Relaxed structures: CuTe2I

Films of CuTe2I were cut with (100) or (110) faces. Each has the bulk's composition, and bare surfaces. The in-plane lattice was held at the bulk's, and all atoms relaxed.

CuTe2I (P21/c), relaxed in PBEsol (GPAW):
{"group": "P2_1/c", "cell": {"a": 8.605, "b": 4.91, "c": 12.74, "beta": 115.85}, "sites": [["Cu", "4e", 0.1949, 0.1287, 0.7517], ["I", "4e", 0.0931, 0.1188, 0.3905], ["Te", "4e", 0.2792, 0.0137, 0.1437], ["Te", "4e", 0.422, 0.7258, 0.3572]]}

The (100) surface of CuTe2I (P21/c), 7.9 Å film, relaxed in PBEsol (GPAW):
16
Lattice="12.7421 0 0 0 4.9098 0 0 0 19.7909" pbc="T T F"
Te 7.49 0.825 7.058
Te 1.119 1.63 7.058
Te 11.432 2.715 7.796
Te 5.061 4.65 7.796
Cu 6.559 2.737 8.336
Cu 0.188 4.628 8.336
I 2.294 3.413 9.387
I 8.665 3.952 9.387
I 11.731 0.958 10.404
I 5.36 1.497 10.404
Cu 7.467 0.282 11.455
Cu 1.095 2.173 11.455
Te 2.593 0.26 11.995
Te 8.964 2.195 11.995
Te 6.535 3.28 12.733
Te 0.164 4.085 12.733

The (110) surface of CuTe2I (P21/c), 8.0 Å film, relaxed in PBEsol (GPAW):
32
Lattice="12.7421 0.0515 0 -3.7904 9.1497 0 0 0 19.6361" pbc="T T F"
Te 6.474 5.135 5.799
I 4.246 8.793 6.473
Te 8.218 7.097 6.732
Te 7.017 2.722 6.829
Te -0.576 5.618 6.795
I 1.833 0.364 6.902
I 11.053 1.927 7.681
Cu -0.193 7.891 7.674
Cu 6.437 8.547 7.783
Cu 2.175 2.501 8.147
Cu 8.947 3.233 8.317
Te 9.536 5.669 8.743
Te 0.627 4.278 8.871
I 4.545 2.748 9.031
Te 1.744 8.468 9.117
Te 2.86 5.966 9.387
Te 6.111 8.014 10.249
Te 7.227 5.512 10.52
I 8.216 2.082 10.605
Te 12.134 0.552 10.765
Te -0.565 8.311 10.894
Cu 3.814 1.597 11.319
Cu 10.587 2.329 11.489
Cu 2.534 5.433 11.853
I 1.709 2.904 11.955
Cu 9.164 6.089 11.962
I -1.814 4.415 12.734
Te 5.744 2.108 12.807
Te -3.195 8.31 12.841
Te 0.752 6.883 12.904
I 4.725 5.187 13.163
Te 2.497 8.845 13.838
